Relaxed structures: HfZrN2

In HfZrN2, one N atom in 16 (next to 4 Hf and 2 Zr) was replaced by O or Se. All runs used one cell of 32 atoms, in which the atoms and the lattice relaxed.

O substituting for N (next to 4 Hf and 2 Zr) in HfZrN2 (P4/mmm), 1 in 16, relaxed in PBEsol (VASP):
{"group": "I4/mmm", "cell": {"a": 9.051, "c": 9.046}, "sites": [["Hf", "8i", 0, 0.2601, 0], ["Hf", "8j", 0, 0.2496, 0.5], ["N", "2b", 0, 0, 0.5], ["N", "4c", 0, 0.5, 0], ["N", "8h", 0.2486, 0.2486, 0], ["N", "16n", 0, 0.2488, 0.2484], ["O", "2a", 0, 0, 0], ["Zr", "4d", 0, 0.5, 0.25], ["Zr", "4e", 0, 0, 0.2583], ["Zr", "8f", 0.25, 0.25, 0.25]]}

Se substituting for N (next to 4 Hf and 2 Zr) in HfZrN2 (P4/mmm), 1 in 16, relaxed in PBEsol (VASP):
{"group": "I4/mmm", "cell": {"a": 9.173, "c": 9.176}, "sites": [["Hf", "8i", 0, 0.2733, 0], ["Hf", "8j", 0, 0.2498, 0.5], ["N", "2b", 0, 0, 0.5], ["N", "4c", 0, 0.5, 0], ["N", "8h", 0.2498, 0.2498, 0.5], ["N", "16n", 0, 0.25, 0.2499], ["Se", "2a", 0, 0, 0], ["Zr", "4d", 0, 0.5, 0.25], ["Zr", "4e", 0, 0, 0.2728], ["Zr", "8f", 0.25, 0.25, 0.25]]}
